Monoclinic Ba2Sn2Hf3ZrO12 from first principles

This crystal was built from BaSrTi2O6 (Pm; itself made from BaTiO3 by substitution) by replacing Ti by Zr, then replacing Sr by Sn, then replacing 75% of the Zr by Hf in an ordered pattern.

How was it computed?
Structure relaxed by PBEsol in the program VASP. Also run on that structure: the hybrid PBE0@PBE (GPAW). Relaxed separately: the machine-learned potential MACE-MPA-0+D3(BJ).

Computing times, on virtual CPUs of a shared server
Method | k-points | One run
PBEsol (VASP) | 4×4×4 | not given
PBE0@PBE (GPAW) | 2×2×2 | 7.6 min on 6 CPUs
MACE-MPA-0+D3(BJ) | n/a | under 1 s on 1 CPU
One run is the wall time to compute the 20-atom cell from scratch, at fixed geometry with those k-points, plus any analysis of its bands, orbitals and charges, which differs between methods.

Where are the atoms?
The crystal is monoclinic, Cm (No. 8), with a = 8.334 Å, b = 8.282 Å, c = 9.261 Å, β = 116.7°. Its sites are O 2a (0.713, 0, 0.498), 2a (0.210, 0, 0.496), 2a (0.860, 0, 0.233), 2a (0.361, 0, 0.234), 4b (0.110, 0.250, 0.261), 2a (0.993, 0, 0.998), 2a (0.493, 0, 0.000), 2a (0.124, 0, 0.764), 2a (0.627, 0, 0.765), 4b (0.345, 0.251, 0.733); Hf 2a (0.629, 0, 0.249), 2a (0.128, 0, 0.247), 2a (0.878, 0, 0.747); Zr 2a (0.379, 0, 0.747); Sn 4b (0.065, 0.249, 0.497); Ba 4b (0.252, 0.250, 0.999).

What does the calculation predict?
Method | Band gap (eV) | Formation energy (eV/atom) | Volume per atom (Å³) | Bulk modulus (GPa)
PBEsol | 3.09 | −3.025 | 14.28 | n/a
PBE0@PBE | 4.95 | n/a | n/a | n/a
MACE-MPA-0+D3(BJ) | n/a | −3.147 | 14.72 | 148

In PBEsol the gap is indirect; the valence edge is mainly O p and Sn s; the conduction edge is mainly Hf d and Zr d.

What is known of its stability?
At 0 K, MACE-MPA-0+D3(BJ) finds no imaginary vibration in a supercell of 80 atoms.